Relaxed structures: InGaZnO4

The amount of H in InGaZnO4 was varied, by putting it in place of one O atom (3-fold site) in cells of 42 and 14 atoms. In each cell the atoms and the lattice relaxed.

H substituting for O (3-fold site) in InGaZnO4 (Cmcm), 4.17% H, relaxed in r2SCAN:
42
Lattice="-2.9025 -4.5383 -6.4191 -2.903 4.5159 -6.4031 5.7959 -0.0117 -6.4068" pbc="T T T"
In -0.006 -0.032 -16.022
O -1.528 0.023 -14.418
O 1.52 0.052 -14.416
O -0.152 -2.163 -12.875
O 2.848 -2.401 -12.786
In 0.003 -0.017 -12.815
O 0.042 2.124 -12.754
Ga -2.901 -1.367 -11.255
Zn 0.006 -3.092 -11.201
Ga 2.891 -1.416 -11.248
O -4.293 -0.096 -11.22
O -1.513 -0.091 -11.206
O 1.52 -0.096 -11.214
Zn 2.885 1.437 -11.181
Ga -0.006 3.114 -11.223
O 1.369 4.427 -11.205
Zn -2.909 1.421 -11.138
O -2.897 -2.405 -9.769
O 2.894 -2.408 -9.717
O -0.014 2.12 -9.679
In 0.007 -0.02 -9.611
O -0.006 -2.157 -9.526
O -2.91 2.379 -9.494
O 2.899 2.37 -9.509
Zn -2.912 -1.475 -8.071
O -1.39 -4.484 -8.032
Ga -0.002 -3.184 -8.03
Zn 2.912 -1.473 -8.042
O -1.495 0.069 -7.982
O 1.489 0.073 -7.973
O 4.271 0.074 -8.009
Ga -2.898 1.375 -7.972
Ga 2.889 1.38 -7.98
Zn -0.013 3.089 -8.047
O -0.001 -2.276 -6.461
O -2.755 2.375 -6.453
In -0.003 -0.209 -6.422
In 5.786 -0.005 -6.407
H -0.002 2.441 -6.331
O -1.499 -0.089 -4.851
O 1.491 -0.091 -4.84
In -0.015 -0.006 -3.214

H substituting for O (3-fold site) in InGaZnO4 (Cmcm), 4.17% H, relaxed in PBEsol:
42
Lattice="-2.8959 -4.5446 -6.4177 -2.8959 4.5236 -6.4031 5.7839 -0.0105 -6.4068" pbc="T T T"
In -0.005 -0.029 -16.02
O -1.523 0.021 -14.415
O 1.52 0.049 -14.415
O -0.162 -2.161 -12.868
O 2.837 -2.406 -12.792
In 0.006 -0.015 -12.814
O 0.05 2.126 -12.757
Ga -2.894 -1.376 -11.256
Zn 0.005 -3.097 -11.203
Ga 2.885 -1.424 -11.246
O -4.282 -0.09 -11.22
O -1.51 -0.085 -11.205
O 1.52 -0.088 -11.212
Zn 2.882 1.441 -11.184
Ga -0.005 3.112 -11.218
O 1.365 4.442 -11.204
Zn -2.902 1.422 -11.139
O -2.89 -2.41 -9.759
O 2.89 -2.412 -9.706
O -0.014 2.121 -9.666
In 0.008 -0.02 -9.609
O -0.005 -2.157 -9.535
O -2.902 2.386 -9.503
O 2.894 2.379 -9.518
Zn -2.903 -1.474 -8.069
O -1.387 -4.493 -8.03
Ga -0.002 -3.18 -8.031
Zn 2.904 -1.473 -8.038
O -1.494 0.064 -7.982
O 1.489 0.068 -7.973
O 4.26 0.07 -8.01
Ga -2.892 1.386 -7.974
Ga 2.884 1.392 -7.982
Zn -0.011 3.097 -8.04
O 0 -2.274 -6.455
In -0.003 -0.206 -6.421
In 5.772 -0.004 -6.407
O -2.737 2.384 -6.448
H -0.001 2.43 -6.345
O -1.497 -0.082 -4.851
O 1.489 -0.084 -4.839
In -0.015 -0.005 -3.214

H substituting for O (3-fold site) in InGaZnO4 (Cmcm), 12.5% H, relaxed in r2SCAN:
14
Lattice="2.9091 -4.5922 -0.0343 2.9091 4.5922 0.0343 0 0.0492 6.423" pbc="T T T"
H 2.909 -2.074 0.055
Ga 2.909 -1.358 1.57
O 1.508 -0.059 1.594
O 4.31 -0.059 1.594
Zn 2.909 1.465 1.71
O 2.909 -2.412 3.07
In 2.909 4.615 3.243
O 2.909 2.454 3.347
Zn 2.909 -1.429 4.722
O 1.525 0.086 4.827
O 4.293 0.086 4.827
Ga 2.909 1.408 4.84
O 2.909 2.36 6.402
In 2.909 4.471 6.44

H substituting for O (3-fold site) in InGaZnO4 (Cmcm), 12.5% H, relaxed in PBEsol:
14
Lattice="2.9056 -4.594 -0.0314 2.9056 4.594 0.0314 0 0.0452 6.4173" pbc="T T T"
H 2.906 -2.103 0.042
Ga 2.906 -1.37 1.575
O 1.508 -0.054 1.592
O 4.303 -0.054 1.592
Zn 2.906 1.464 1.697
O 2.906 -2.417 3.088
In 2.906 4.614 3.238
O 2.906 2.456 3.328
Zn 2.906 -1.429 4.733
O 1.525 0.08 4.824
O 4.286 0.08 4.824
Ga 2.906 1.415 4.829
O 2.906 2.367 6.395
In 2.906 4.479 6.435
